Relaxed structures: In3GaTeSe2S

The Ga and In atoms of In3GaTeSe2S were arranged in different patterns on the sites that they share. All patterns used one cell of 16 atoms with 8 of these sites, and the atoms and the lattice relaxed.

In3GaTeSe2S (Pm), relaxed in HSE06+D3 (VASP):
{"group": "Pm", "cell": {"a": 6.911, "b": 4.008, "c": 8.866, "beta": 104.97}, "sites": [["Ga", "1a", 0.9075, 0, 0.6696], ["In", "1a", 0.996, 0, 0.9775], ["In", "1b", 0.3767, 0.5, 0.6732], ["In", "1b", 0.4932, 0.5, 0.9971], ["S", "1a", 0.169, 0, 0.5475], ["Se", "1a", 0.3742, 0, 0.1431], ["Se", "1b", 0.8802, 0.5, 0.1273], ["Te", "1b", 0.6878, 0.5, 0.5185]]}

In3GaTeSe2S (P1), relaxed in rev-vdW-DF2 (VASP):
16
Lattice="-6.9413 4.0361 0.0025 6.9316 4.0193 -0.0038 2.3211 -4.029 -8.4583" pbc="T T T"
In -1.12 2.003 -8.278
In 2.318 3.995 -8.265
In 2.227 0.043 -5.716
In 5.818 2.031 -5.663
Ga -1.054 1.995 -5.622
Ga 2.228 3.976 -5.615
S 0.045 3.932 -4.664
S -0.049 0.114 -4.563
Te -3.441 1.96 -4.327
Te 3.409 2.075 -4.165
Se -2.342 4.067 -1.29
Se 1.138 6.09 -1.282
Se 1.176 1.961 -1.153
Se 4.652 3.987 -1.188
In -3.456 2.027 0.002
In -0.009 4.048 -0.03

In3GaTeSe2S (P1), relaxed in r2SCAN+D3(BJ) (VASP):
16
Lattice="-6.8856 4.0056 0.0021 6.875 3.9874 -0.0023 2.3016 -3.9993 -8.5223" pbc="T T T"
In -1.129 -1.986 -8.501
In -1.113 1.984 -8.329
In 2.299 3.961 -8.31
In 2.208 0.044 -5.77
Ga -1.045 1.976 -5.694
In 5.771 2.013 -5.726
Ga 2.212 3.943 -5.68
S 0.042 3.898 -4.756
S -0.055 0.112 -4.647
Te -3.411 1.943 -4.414
Te 3.383 2.061 -4.243
Se -2.321 4.034 -1.247
Se 1.128 6.04 -1.236
Se 1.163 1.95 -1.105
Se 4.613 3.958 -1.141
In -0.012 4.019 -0.001

In3GaTeSe2S (Cm), Cm order with 50% unlike pairs, relaxed in rev-vdW-DF2 (VASP):
{"group": "Cm", "cell": {"a": 13.89, "b": 8.055, "c": 9.622, "beta": 118.95}, "sites": [["Ga", "2a", 0.1208, 0, 0.3402], ["Ga", "2a", 0.499, 0, 0.9934], ["In", "2a", 0.0102, 0, 0.0248], ["In", "2a", 0.1093, 0.5, 0.3067], ["In", "4b", 0.2478, 0.248, 0.0028], ["In", "4b", 0.3558, 0.2514, 0.3345], ["S", "2a", 0.3146, 0, 0.4638], ["S", "2a", 0.3195, 0.5, 0.4668], ["Se", "2a", 0.109, 0.5, 0.8506], ["Se", "2a", 0.1111, 0, 0.8479], ["Se", "4b", 0.3759, 0.2439, 0.8649], ["Te", "4b", 0.0892, 0.2478, 0.497]]}

In3GaTeSe2S (Cm), Cm order with 50% unlike pairs, relaxed in r2SCAN+D3(BJ) (VASP):
{"group": "Cm", "cell": {"a": 13.779, "b": 7.994, "c": 9.655, "beta": 118.64}, "sites": [["Ga", "2a", 0.0003, 0.5, 0.9968], ["Ga", "2a", 0.12, 0, 0.3376], ["In", "2a", 0.0109, 0, 0.0267], ["In", "2a", 0.109, 0.5, 0.3057], ["In", "4b", 0.2482, 0.248, 0.0042], ["In", "4b", 0.3546, 0.2512, 0.3313], ["S", "2a", 0.3128, 0, 0.4579], ["S", "2a", 0.3181, 0.5, 0.4609], ["Se", "2a", 0.1108, 0.5, 0.8567], ["Se", "2a", 0.1129, 0, 0.8537], ["Se", "4b", 0.3782, 0.2434, 0.8715], ["Te", "4b", 0.087, 0.2472, 0.4912]]}

In3GaTeSe2S (Cm), Cm order with 0% unlike pairs, relaxed in HSE06+D3 (VASP):
{"group": "Cm", "cell": {"a": 13.81, "b": 7.994, "c": 9.792, "beta": 117.52}, "sites": [["Ga", "2a", 0.4016, 0.5, 0.6876], ["Ga", "2a", 0.4926, 0.5, 0.9765], ["In", "2a", 0.3894, 0, 0.6719], ["In", "2a", 0.4926, 0, 0.9914], ["In", "4b", 0.1395, 0.2407, 0.6743], ["In", "4b", 0.2492, 0.2425, 0.9926], ["S", "4b", 0.4348, 0.2659, 0.5658], ["Se", "2a", 0.3813, 0.5, 0.1178], ["Se", "2a", 0.3828, 0, 0.1513], ["Se", "4b", 0.117, 0.2357, 0.1197], ["Te", "2a", 0.1634, 0, 0.4859], ["Te", "2a", 0.1842, 0.5, 0.5204]]}

In3GaTeSe2S (Cm), Cm order with 0% unlike pairs, relaxed in rev-vdW-DF2 (VASP):
{"group": "Cm", "cell": {"a": 13.89, "b": 8.054, "c": 9.65, "beta": 117.93}, "sites": [["Ga", "2a", 0.4002, 0.5, 0.6832], ["Ga", "2a", 0.4933, 0.5, 0.9787], ["In", "2a", 0.3882, 0, 0.6672], ["In", "2a", 0.4933, 0, 0.9945], ["In", "4b", 0.1387, 0.2413, 0.6713], ["In", "4b", 0.2508, 0.2428, 0.997], ["S", "4b", 0.4319, 0.2667, 0.5552], ["Se", "2a", 0.385, 0.5, 0.1288], ["Se", "2a", 0.3862, 0, 0.1638], ["Se", "4b", 0.1194, 0.2355, 0.1292], ["Te", "2a", 0.1601, 0, 0.4764], ["Te", "2a", 0.1812, 0.5, 0.5097]]}

In3GaTeSe2S (Cm), Cm order with 0% unlike pairs, relaxed in r2SCAN+D3(BJ) (VASP):
{"group": "Cm", "cell": {"a": 13.78, "b": 7.991, "c": 9.691, "beta": 117.56}, "sites": [["Ga", "2a", 0.4013, 0.5, 0.6864], ["Ga", "2a", 0.4925, 0.5, 0.9772], ["In", "2a", 0.3892, 0, 0.6701], ["In", "2a", 0.4923, 0, 0.9925], ["In", "4b", 0.1398, 0.2407, 0.6734], ["In", "4b", 0.2498, 0.2423, 0.9943], ["S", "4b", 0.434, 0.2667, 0.5618], ["Se", "2a", 0.3823, 0.5, 0.1221], ["Se", "2a", 0.384, 0, 0.1576], ["Se", "4b", 0.1172, 0.2355, 0.1227], ["Te", "2a", 0.1624, 0, 0.4815], ["Te", "2a", 0.1834, 0.5, 0.5159]]}
